Relaxed structures: Cs2MnF5

Biaxial strain was applied to Cs2MnF5 in the (001) plane. Positive strain is tensile. The atoms and the rest of the lattice relaxed, so that the only stress is the imposed one.

Cs2MnF5 (P4/mmm), spin-polarized, not the ground state, relaxed in PBEsol (VASP):
{"group": "P4/mmm", "cell": {"a": 6.284, "c": 4.273}, "sites": [["Cs", "2e", 0, 0.5, 0.5], ["F", "1b", 0, 0, 0.5], ["F", "4j", 0.2095, 0.2095, 0], ["Mn", "1a", 0, 0, 0]]}

Cs2MnF5 (P4/mmm), spin-polarized, not the ground state, relaxed in LDA (GPAW):
{"group": "P4/mmm", "cell": {"a": 6.095, "c": 4.209}, "sites": [["Cs", "2e", 0, 0.5, 0.5], ["F", "1b", 0, 0, 0.5], ["F", "4j", 0.2133, 0.2133, 0], ["Mn", "1a", 0, 0, 0]]}

Cs2MnF5 (P4/mmm), +0.5% biaxial strain in the (001) plane, spin-polarized, not the ground state, relaxed in PBEsol (VASP):
{"group": "P4/mmm", "cell": {"a": 6.315, "c": 4.263}, "sites": [["Cs", "2e", 0, 0.5, 0.5], ["F", "1b", 0, 0, 0.5], ["F", "4j", 0.2086, 0.2086, 0], ["Mn", "1a", 0, 0, 0]]}

Cs2MnF5 (P4/mmm), +0.5% biaxial strain in the (001) plane, spin-polarized, not the ground state, relaxed in LDA (GPAW):
{"group": "P4/mmm", "cell": {"a": 6.124, "c": 4.198}, "sites": [["Cs", "2e", 0, 0.5, 0.5], ["F", "1b", 0, 0, 0.5], ["F", "4j", 0.2125, 0.2125, 0], ["Mn", "1a", 0, 0, 0]]}

Cs2MnF5 (P4/mmm), +1% biaxial strain in the (001) plane, spin-polarized, not the ground state, relaxed in PBEsol (VASP):
{"group": "P4/mmm", "cell": {"a": 6.346, "c": 4.253}, "sites": [["Cs", "2e", 0, 0.5, 0.5], ["F", "1b", 0, 0, 0.5], ["F", "4j", 0.2077, 0.2077, 0], ["Mn", "1a", 0, 0, 0]]}

Cs2MnF5 (P4/mmm), +1% biaxial strain in the (001) plane, spin-polarized, not the ground state, relaxed in LDA (GPAW):
{"group": "P4/mmm", "cell": {"a": 6.155, "c": 4.184}, "sites": [["Cs", "2e", 0, 0.5, 0.5], ["F", "1b", 0, 0, 0.5], ["F", "4j", 0.2116, 0.2116, 0], ["Mn", "1a", 0, 0, 0]]}

Cs2MnF5 (P4/mmm), +1.5% biaxial strain in the (001) plane, spin-polarized, not the ground state, relaxed in PBEsol (VASP):
{"group": "P4/mmm", "cell": {"a": 6.378, "c": 4.244}, "sites": [["Cs", "2e", 0, 0.5, 0.5], ["F", "1b", 0, 0, 0.5], ["F", "4j", 0.2068, 0.2068, 0], ["Mn", "1a", 0, 0, 0]]}

Cs2MnF5 (P4/mmm), +1.5% biaxial strain in the (001) plane, spin-polarized, not the ground state, relaxed in LDA (GPAW):
{"group": "P4/mmm", "cell": {"a": 6.185, "c": 4.169}, "sites": [["Cs", "2e", 0, 0.5, 0.5], ["F", "1b", 0, 0, 0.5], ["F", "4j", 0.2108, 0.2108, 0], ["Mn", "1a", 0, 0, 0]]}

Cs2MnF5 (P4/mmm), +1.5% biaxial strain in the (001) plane, other dimensions held, spin-polarized, not the ground state, relaxed in PBEsol (VASP):
{"group": "P4/mmm", "cell": {"a": 6.378, "c": 4.272}, "sites": [["Cs", "2e", 0, 0.5, 0.5], ["F", "1b", 0, 0, 0.5], ["F", "4j", 0.2067, 0.2067, 0], ["Mn", "1a", 0, 0, 0]]}

Cs2MnF5 (P4/mmm), +1.5% biaxial strain in the (001) plane, other dimensions held, spin-polarized, not the ground state, relaxed in LDA (GPAW):
{"group": "P4/mmm", "cell": {"a": 6.185, "c": 4.21}, "sites": [["Cs", "2e", 0, 0.5, 0.5], ["F", "1b", 0, 0, 0.5], ["F", "4j", 0.2105, 0.2105, 0], ["Mn", "1a", 0, 0, 0]]}
